Crystal record: In2PSb (P21/m)

The starting structure is that of InSb (Pmmn), with 1/2 of the Sb replaced by P in one ordered arrangement.

Method
We optimised the atoms and lattice with plane-wave r2SCAN in VASP, keeping the symmetry. We then ran the hybrid HSE06 (VASP) on the result. For comparison we relaxed it with PBEsol (GPAW) and the machine-learned potential PET-OMAD-S.

Computing times, on virtual CPUs of a shared Intel Xeon server
Method | k-points | One run
r2SCAN (VASP) | 11×6×3 | not given
r2SCAN (GPAW) | 11×6×3 | 3.5 min on 8 CPUs
PBEsol (GPAW) | 11×6×3 | 83 s on 8 CPUs
HSE06 (VASP) | 12×6×4 | not given
PET-OMAD-S | n/a | under 1 s on 1 CPU
One run is the wall time to compute the 8-atom cell from scratch, at fixed geometry with those k-points, plus any analysis of its bands, orbitals and charges, which differs between methods. HSE06 (VASP) takes its exact exchange from every second k-point along each axis.

The formation energy's elemental references include orthorhombic P. HSE06 tends to make a metal's bands too wide and its moments too large, so a GGA is often nearer to measurement. The density of states is a broadened average over interpolated bands, and can be 20% or more from the value at the Fermi level itself.

Structure
The crystal is monoclinic (P21/m). Its primitive cell in extended XYZ format, in Å:
8
Lattice="3.1983 0 -0.0061 0 5.5858 0 -0.0202 0 10.8784" pbc="T T T"
P 0.796 4.189 9.643
P 2.383 1.396 1.23
In 0.402 4.189 6.975
In 0.74 1.396 9.825
In 2.439 4.189 1.048
In 2.777 1.396 3.897
Sb 2.417 1.396 6.937
Sb 0.761 4.189 3.936

Properties
Formation energy (eV/atom): r2SCAN gives 0.066, PBEsol gives 0.066, PET-OMAD-S gives 0.073
Volume per atom (Å³): r2SCAN gives 24.29, PBEsol gives 23.34, PET-OMAD-S gives 23.68
Bulk modulus (GPa): PET-OMAD-S gives 52
Density of states at E_F (states/eV per atom): r2SCAN gives 0.37, HSE06 gives 0.29, PBEsol gives 0.37

It has no band gap in r2SCAN. It has none in HSE06 either.

Stability
At 0 K, PET-OMAD-S finds it unstable, with imaginary vibration in a supercell of 64 atoms (down to 104i cm⁻¹). In r2SCAN it is unstable against its elements.